Cu2AlFeS4 (I-4)

This crystal was derived from CuAlS2 (I-42d) by replacing 50% of the Al by Fe in an ordered pattern.

r2SCAN: meta-GGA DFT (VASP), gave the structure
PBEsol: plane-wave DFT (Quantum ESPRESSO), relaxed for itself
PET-OMat-S: machine-learned potential, relaxed for itself

Computing times, on virtual CPUs of a shared Intel Xeon server
Method | k-points | One run
r2SCAN (VASP) | 9×9×9 | not given
r2SCAN (GPAW) | 9×9×9 | 9.8 min on 8 CPUs
PBEsol (Quantum ESPRESSO) | 9×9×9 | not given
HSE06 (VASP) | 8×8×8 | not given
PET-OMat-S | n/a | under 1 s on 1 CPU
PBEsol+DMFT (w2dynamics) | 8×8×8 | not given
One run is the wall time to compute the 8-atom cell from scratch, at fixed geometry with those k-points, plus any analysis of its bands, orbitals and charges, which differs between methods. HSE06 (VASP) takes its exact exchange from every second k-point along each axis. DMFT's k-points and times are for primitive cells, which can have fewer atoms, and one run covers its bands and all the iterations of its loop.

r2SCAN tends to overstate a metal's moments. The formation energy's elemental references include the S8 molecule. The spins were started parallel, and another order may lie lower.

data_Cu2AlFeS4
_symmetry_space_group_name_H-M 'I-4'
_symmetry_Int_Tables_number 82
_cell_length_a 5.284
_cell_length_b 5.284
_cell_length_c 10.53
_cell_angle_alpha 90
_cell_angle_beta 90
_cell_angle_gamma 90
loop_
_atom_site_label
_atom_site_fract_x
_atom_site_fract_y
_atom_site_fract_z
Fe1 0.5 0 0.25
Al1 0 0 0.5
S1 0.2473 0.2466 0.376
Cu1 0 0.5 0.25
Cu2 0 0 0

Property | r2SCAN | PBEsol | PET-OMat-S
Formation energy (eV/atom) | −0.738 | −0.569 | −0.558
Spin moment per atom (μB) | 0.62 | 0.55 | n/a
Volume per atom (Å³) | 18.37 | 17.77 | 18.56
Bulk modulus (GPa) | n/a | n/a | 72

It has no band gap in r2SCAN, and the states at the Fermi level are mainly Fe d and Cu d. Dynamical mean-field theory (PBEsol+DMFT in w2dynamics; U = 6.6 eV and J = 0.82 eV on Fe d; a static U of 3 eV on S p) describes the paramagnet at 600 K. Such results depend on U and J, and some true Mott insulators stay metals. The paramagnet is a bad metal, in which d electrons of Fe scatter too strongly to form quasiparticles, so it has no mass enhancement. It has unscreened d moments of up to 3.3 μB.

At 0 K, PET-OMat-S finds no imaginary vibration in a supercell of 64 atoms. Its r2SCAN energy of mixing from CuAlS2 and CuFeS2 in the I-42d structure is −115 meV/atom. That counts from a cell that was computed with no moment, though it may have one.